Relaxed structures: CdSnAs2

Biaxial strain was applied to CdSnAs2 in the (001) plane. Positive strain is tensile. The atoms and the rest of the lattice relaxed, so that the only stress is the imposed one.

CdSnAs2 (I-42d), relaxed in r2SCAN (VASP):
{"group": "I-42d", "cell": {"a": 6.146, "c": 12.029}, "sites": [["As", "8d", 0.2453, 0.75, 0.625], ["Cd", "4a", 0, 0, 0], ["Sn", "4b", 0, 0, 0.5]]}

CdSnAs2 (I-42d), relaxed in AM05 (Quantum ESPRESSO):
{"group": "I-42d", "cell": {"a": 6.124, "c": 12.036}, "sites": [["As", "8d", 0.2481, 0.75, 0.625], ["Cd", "4a", 0, 0, 0], ["Sn", "4b", 0, 0, 0.5]]}

CdSnAs2 (I-42d), relaxed in mBEEF (VASP):
{"group": "I-42d", "cell": {"a": 6.151, "c": 12.082}, "sites": [["As", "8d", 0.2452, 0.75, 0.625], ["Cd", "4a", 0, 0, 0], ["Sn", "4b", 0, 0, 0.5]]}

CdSnAs2 (I-42d), relaxed in HSE06 (VASP):
{"group": "I-42d", "cell": {"a": 6.128, "c": 12.041}, "sites": [["As", "8d", 0.2436, 0.75, 0.625], ["Cd", "4a", 0, 0, 0], ["Sn", "4b", 0, 0, 0.5]]}

CdSnAs2 (I-42d), relaxed in sX-LDA (VASP):
{"group": "I-42d", "cell": {"a": 6.069, "c": 11.89}, "sites": [["As", "8d", 0.2442, 0.75, 0.625], ["Cd", "4a", 0, 0, 0], ["Sn", "4b", 0, 0, 0.5]]}

CdSnAs2 (I-42d), -1.5% biaxial strain in the (001) plane, relaxed in r2SCAN (VASP):
{"group": "I-42d", "cell": {"a": 6.053, "c": 12.243}, "sites": [["As", "8d", 0.2464, 0.75, 0.625], ["Cd", "4a", 0, 0, 0], ["Sn", "4b", 0, 0, 0.5]]}

CdSnAs2 (I-42d), -1.5% biaxial strain in the (001) plane, relaxed in PBEsol (VASP):
{"group": "I-42d", "cell": {"a": 6.018, "c": 12.229}, "sites": [["As", "8d", 0.2496, 0.75, 0.625], ["Cd", "4a", 0, 0, 0], ["Sn", "4b", 0, 0, 0.5]]}

CdSnAs2 (I-42d), -1.5% biaxial strain in the (001) plane, relaxed in mBEEF (VASP):
{"group": "I-42d", "cell": {"a": 6.06, "c": 12.27}, "sites": [["As", "8d", 0.2464, 0.75, 0.625], ["Cd", "4a", 0, 0, 0], ["Sn", "4b", 0, 0, 0.5]]}

CdSnAs2 (I-42d), -1.5% biaxial strain in the (001) plane, relaxed in HSE06 (VASP):
{"group": "I-42d", "cell": {"a": 6.037, "c": 12.246}, "sites": [["As", "8d", 0.245, 0.75, 0.625], ["Cd", "4a", 0, 0, 0], ["Sn", "4b", 0, 0, 0.5]]}

CdSnAs2 (I-42d), -1.5% biaxial strain in the (001) plane, relaxed in sX-LDA (VASP):
{"group": "I-42d", "cell": {"a": 5.98, "c": 12.095}, "sites": [["As", "8d", 0.2453, 0.75, 0.625], ["Cd", "4a", 0, 0, 0], ["Sn", "4b", 0, 0, 0.5]]}

CdSnAs2 (I-42d), -1.5% biaxial strain in the (001) plane, relaxed in AM05 (SIESTA):
{"group": "I-42d", "cell": {"a": 6.055, "c": 12.332}, "sites": [["As", "8d", 0.2495, 0.75, 0.125], ["Cd", "4a", 0, 0, 0], ["Sn", "4b", 0, 0, 0.5]]}

CdSnAs2 (I-42d), +1.5% biaxial strain in the (001) plane, relaxed in r2SCAN (VASP):
{"group": "I-42d", "cell": {"a": 6.237, "c": 11.818}, "sites": [["As", "8d", 0.2442, 0.75, 0.625], ["Cd", "4a", 0, 0, 0], ["Sn", "4b", 0, 0, 0.5]]}

CdSnAs2 (I-42d), +1.5% biaxial strain in the (001) plane, relaxed in PBEsol (VASP):
{"group": "I-42d", "cell": {"a": 6.201, "c": 11.793}, "sites": [["As", "8d", 0.2475, 0.75, 0.625], ["Cd", "4a", 0, 0, 0], ["Sn", "4b", 0, 0, 0.5]]}

CdSnAs2 (I-42d), +1.5% biaxial strain in the (001) plane, relaxed in mBEEF (VASP):
{"group": "I-42d", "cell": {"a": 6.244, "c": 11.879}, "sites": [["As", "8d", 0.2439, 0.75, 0.625], ["Cd", "4a", 0, 0, 0], ["Sn", "4b", 0, 0, 0.5]]}

CdSnAs2 (I-42d), +1.5% biaxial strain in the (001) plane, relaxed in HSE06 (VASP):
{"group": "I-42d", "cell": {"a": 6.22, "c": 11.833}, "sites": [["As", "8d", 0.2424, 0.75, 0.625], ["Cd", "4a", 0, 0, 0], ["Sn", "4b", 0, 0, 0.5]]}

CdSnAs2 (I-42d), +1.5% biaxial strain in the (001) plane, relaxed in sX-LDA (VASP):
{"group": "I-42d", "cell": {"a": 6.162, "c": 11.662}, "sites": [["As", "8d", 0.2428, 0.75, 0.625], ["Cd", "4a", 0, 0, 0], ["Sn", "4b", 0, 0, 0.5]]}

CdSnAs2 (I-42d), +1.5% biaxial strain in the (001) plane, relaxed in AM05 (SIESTA):
{"group": "I-42d", "cell": {"a": 6.239, "c": 11.902}, "sites": [["As", "8d", 0.2483, 0.75, 0.625], ["Cd", "4a", 0, 0, 0], ["Sn", "4b", 0, 0, 0.5]]}

CdSnAs2 (I-42d), +3% biaxial strain in the (001) plane, relaxed in r2SCAN (VASP):
{"group": "I-42d", "cell": {"a": 6.329, "c": 11.596}, "sites": [["As", "8d", 0.243, 0.75, 0.625], ["Cd", "4a", 0, 0, 0], ["Sn", "4b", 0, 0, 0.5]]}

CdSnAs2 (I-42d), +3% biaxial strain in the (001) plane, relaxed in PBEsol (VASP):
{"group": "I-42d", "cell": {"a": 6.293, "c": 11.567}, "sites": [["As", "8d", 0.2464, 0.75, 0.625], ["Cd", "4a", 0, 0, 0], ["Sn", "4b", 0, 0, 0.5]]}

CdSnAs2 (I-42d), +3% biaxial strain in the (001) plane, relaxed in AM05 (Quantum ESPRESSO):
{"group": "I-42d", "cell": {"a": 6.308, "c": 11.608}, "sites": [["As", "8d", 0.2458, 0.75, 0.625], ["Cd", "4a", 0, 0, 0], ["Sn", "4b", 0, 0, 0.5]]}

CdSnAs2 (I-42d), +3% biaxial strain in the (001) plane, relaxed in mBEEF (VASP):
{"group": "I-42d", "cell": {"a": 6.336, "c": 11.671}, "sites": [["As", "8d", 0.2426, 0.75, 0.625], ["Cd", "4a", 0, 0, 0], ["Sn", "4b", 0, 0, 0.5]]}

CdSnAs2 (I-42d), +3% biaxial strain in the (001) plane, relaxed in HSE06 (VASP):
{"group": "I-42d", "cell": {"a": 6.312, "c": 11.64}, "sites": [["As", "8d", 0.2417, 0.75, 0.625], ["Cd", "4a", 0, 0, 0], ["Sn", "4b", 0, 0, 0.5]]}

CdSnAs2 (I-42d), +3% biaxial strain in the (001) plane, relaxed in sX-LDA (VASP):
{"group": "I-42d", "cell": {"a": 6.253, "c": 11.459}, "sites": [["As", "8d", 0.242, 0.75, 0.625], ["Cd", "4a", 0, 0, 0], ["Sn", "4b", 0, 0, 0.5]]}

CdSnAs2 (I-42d), +3% biaxial strain in the (001) plane, other dimensions held, relaxed in r2SCAN (VASP):
{"group": "I-42d", "cell": {"a": 6.329, "c": 12.034}, "sites": [["As", "8d", 0.2429, 0.75, 0.625], ["Cd", "4a", 0, 0, 0], ["Sn", "4b", 0, 0, 0.5]]}

CdSnAs2 (I-42d), +3% biaxial strain in the (001) plane, other dimensions held, relaxed in PBEsol (VASP):
{"group": "I-42d", "cell": {"a": 6.293, "c": 12.012}, "sites": [["As", "8d", 0.2463, 0.75, 0.625], ["Cd", "4a", 0, 0, 0], ["Sn", "4b", 0, 0, 0.5]]}

CdSnAs2 (I-42d), +3% biaxial strain in the (001) plane, other dimensions held, relaxed in mBEEF (VASP):
{"group": "I-42d", "cell": {"a": 6.336, "c": 12.08}, "sites": [["As", "8d", 0.2423, 0.75, 0.625], ["Cd", "4a", 0, 0, 0], ["Sn", "4b", 0, 0, 0.5]]}

CdSnAs2 (I-42d), +3% biaxial strain in the (001) plane, other dimensions held, relaxed in HSE06 (VASP):
{"group": "I-42d", "cell": {"a": 6.312, "c": 12.036}, "sites": [["As", "8d", 0.2415, 0.75, 0.625], ["Cd", "4a", 0, 0, 0], ["Sn", "4b", 0, 0, 0.5]]}

CdSnAs2 (I-42d), +3% biaxial strain in the (001) plane, other dimensions held, relaxed in sX-LDA (VASP):
{"group": "I-42d", "cell": {"a": 6.253, "c": 11.883}, "sites": [["As", "8d", 0.2418, 0.75, 0.625], ["Cd", "4a", 0, 0, 0], ["Sn", "4b", 0, 0, 0.5]]}

CdSnAs2 (I-42d), +3% biaxial strain in the (001) plane, other dimensions held, relaxed in AM05 (SIESTA):
{"group": "I-42d", "cell": {"a": 6.331, "c": 12.115}, "sites": [["As", "8d", 0.2473, 0.75, 0.625], ["Cd", "4a", 0, 0, 0], ["Sn", "4b", 0, 0, 0.5]]}
